Crystal record: Mg2Cd2SeS3 (Imm2)

Mg2Cd2SeS3 was derived from MgCdS2 (I41/amd) by replacing 25% of the S by Se in an ordered pattern.

Structure relaxed by HSE06 in our DFT code. Also run on that structure: mBJ (VASP). Relaxed separately: r2SCAN (our DFT code) and the machine-learned potential PET-OMAD-S.

Computing times, on virtual CPUs of a shared AMD EPYC server
Method | k-points | One run
HSE06 (our DFT code) | 7×7×7 | 66 s on 8 CPUs
r2SCAN (our DFT code) | 7×7×7 | 1.8 min on 1 CPU
mBJ (VASP) | 7×7×7 | not given
PET-OMAD-S | n/a | under 1 s on 1 CPU
One run is the wall time to compute the 8-atom cell from scratch, at fixed geometry with those k-points, plus any analysis of its bands, orbitals and charges, which differs between methods.

The formation energy's elemental references include the S8 molecule.

Property | Method and value
Band gap (eV) | HSE06 gives 1.50, r2SCAN gives 1.12, mBJ gives 1.73
Formation energy (eV/atom) | HSE06 gives −1.065, r2SCAN gives −1.152, PET-OMAD-S gives −0.956
Volume per atom (Å³) | HSE06 gives 19.73, r2SCAN gives 19.78, PET-OMAD-S gives 19.35
Bulk modulus (GPa) | PET-OMAD-S gives 74
Harmonic-mean hole mass (m_e) | r2SCAN gives 0.47, mBJ gives 0.53
Shear modulus (GPa) | PET-OMAD-S gives 40
Debye temperature from elasticity (K) | PET-OMAD-S gives 357

In HSE06 the gap is indirect. PBEsol in our DFT code disagrees on the band gap, giving 0.53 eV.

At 0 K, HSE06 finds no imaginary vibration at the zone centre. Its HSE06 energy of mixing from MgCdS2 and MgCdSe2 in the I41/amd structure is +11 meV/atom.

The crystal is orthorhombic (Imm2). Its primitive cell in POSCAR format:
Mg2Cd2SeS3
1.0
-2.699 2.701 5.4123
2.699 -2.701 5.4123
2.699 2.701 -5.4123
Mg Se S Cd
2 1 3 2
Direct
0.2508 0.7508 0.5
0.4922 0.4922 0
0.7424 0.7424 0
0.0075 0.5075 0.5
0.4913 0.9913 0.5
0.2567 0.2567 0
0.0071 0.0071 0
0.752 0.252 0.5